Relaxed structures: NiBi2O6

In NiBi2O6, every Ni atom was replaced by Fe or Zn. Each began in the structure of NiBi2O6, and the atoms and the lattice relaxed within its symmetry.

NiBi2O6 (Pnnm), relaxed in PBEsol (VASP):
{"group": "Pnnm", "cell": {"a": 5.318, "b": 5.545, "c": 8.477}, "sites": [["Bi", "4e", 0, 0, 0.2067], ["Ni", "2d", 0, 0.5, 0.5], ["O", "4g", 0.2007, 0.173, 0], ["O", "8h", 0.1462, 0.3064, 0.3426]]}

FeBi2O6 (Pnnm), spin-polarized, relaxed in PBEsol (VASP):
{"group": "Pnnm", "cell": {"a": 5.363, "b": 5.613, "c": 8.468}, "sites": [["Bi", "4e", 0, 0, 0.2075], ["Fe", "2d", 0, 0.5, 0.5], ["O", "4g", 0.2035, 0.1715, 0], ["O", "8h", 0.1425, 0.311, 0.3447]]}

ZnBi2O6 (Pnnm), relaxed in PBEsol (VASP):
{"group": "Pnnm", "cell": {"a": 4.91, "b": 5.455, "c": 9.092}, "sites": [["Bi", "4e", 0, 0, 0.1857], ["O", "4g", 0.1968, 0.1759, 0], ["O", "8h", 0.2351, 0.6674, 0.1648], ["Zn", "2c", 0, 0.5, 0]]}

ZnBi2O6 (Pnnm), held on the lattice of NiBi2O6, relaxed in r2SCAN (VASP):
{"group": "Pnnm", "cell": {"a": 5.311, "b": 5.554, "c": 8.486}, "sites": [["Bi", "4e", 0, 0, 0.1996], ["O", "4g", 0.1758, 0.1725, 0], ["O", "8h", 0.1665, 0.2766, 0.3312], ["Zn", "2d", 0, 0.5, 0.5]]}

ZnBi2O6 (Pnnm), held on the lattice of NiBi2O6, relaxed in PBEsol (VASP):
{"group": "Pnnm", "cell": {"a": 5.318, "b": 5.544, "c": 8.478}, "sites": [["Bi", "4e", 0, 0, 0.1997], ["O", "4g", 0.177, 0.1742, 0], ["O", "8h", 0.1664, 0.2779, 0.3325], ["Zn", "2d", 0, 0.5, 0.5]]}
